Crystal record: V4CuAgGa2 (Pm)

V4CuAgGa2 was derived from V2CuGa (P21/m) by replacing 50% of the Cu by Ag in an ordered pattern.

r2SCAN: meta-GGA DFT (our DFT code), gave the structure
HSE06: hybrid DFT (our DFT code), relaxed for itself
PBEsol: plane-wave DFT (our DFT code), relaxed for itself

Computing times, on virtual CPUs of a shared Intel Xeon server
Method | k-points | One run
r2SCAN (our DFT code) | 9×11×4 | 4.2 min on 1 CPU
PBEsol (our DFT code) | 9×11×4 | 3.3 min on 1 CPU
r2SCAN+D3(BJ) (our DFT code) | 9×11×4 | 3.2 min on 1 CPU
HSE06 (our DFT code) | 7×9×3 | 3.2 min on 4 CPUs
HSE12s (our DFT code) | 7×9×3 | 3.2 min on 4 CPUs
One run is the wall time to compute the 8-atom cell from scratch, at fixed geometry with those k-points, plus any analysis of its bands, orbitals and charges, which differs between methods.

HSE06 tends to make a metal's bands too wide and its moments too large, so a GGA is often nearer to measurement. The density of states is a broadened average over interpolated bands, and can be 20% or more from the value at the Fermi level itself.

The crystal is monoclinic (Pm). Its primitive cell in extended XYZ format, in Å:
8
Lattice="4.1449 0 -0.0155 0 3.1318 0 -0.483 0 8.6009" pbc="T T T"
V 0 2.349 0.958
V 3.656 0.783 7.572
V 1.588 2.349 7.531
V 2.074 0.783 0.961
Ag 2.134 2.349 3.28
Cu 1.508 0.783 5.458
Ga 3.625 2.349 5.494
Ga 0.063 0.783 3.088

Property | r2SCAN | HSE06 | PBEsol
Formation energy (eV/atom) | −0.055 | −0.094 | −0.068
Volume per atom (Å³) | 13.95 | 13.95 | 13.70
Bulk modulus (GPa) | 152 | n/a | 156
Density of states within 0.4 eV of E_F (states/eV per atom) | 0.66 | 0.39 | 0.72
Shear modulus (GPa) | 58 | n/a | 59
Debye temperature from elasticity (K) | 383 | n/a | 385

It has no band gap in r2SCAN, and the states at the Fermi level are mainly V d. It has none in HSE06 or HSE12s either. VdW-DF2 in the program VASP disagrees on the volume per atom, giving 15.51 Å³. The machine-learned potential MACE-MPA-0 disagrees on the shear modulus, giving 38 GPa.

At 0 K, PBEsol finds no imaginary vibration at the zone centre. Its r2SCAN energy of mixing from V2CuGa and V2AgGa in the P21/m structure is +13 meV/atom.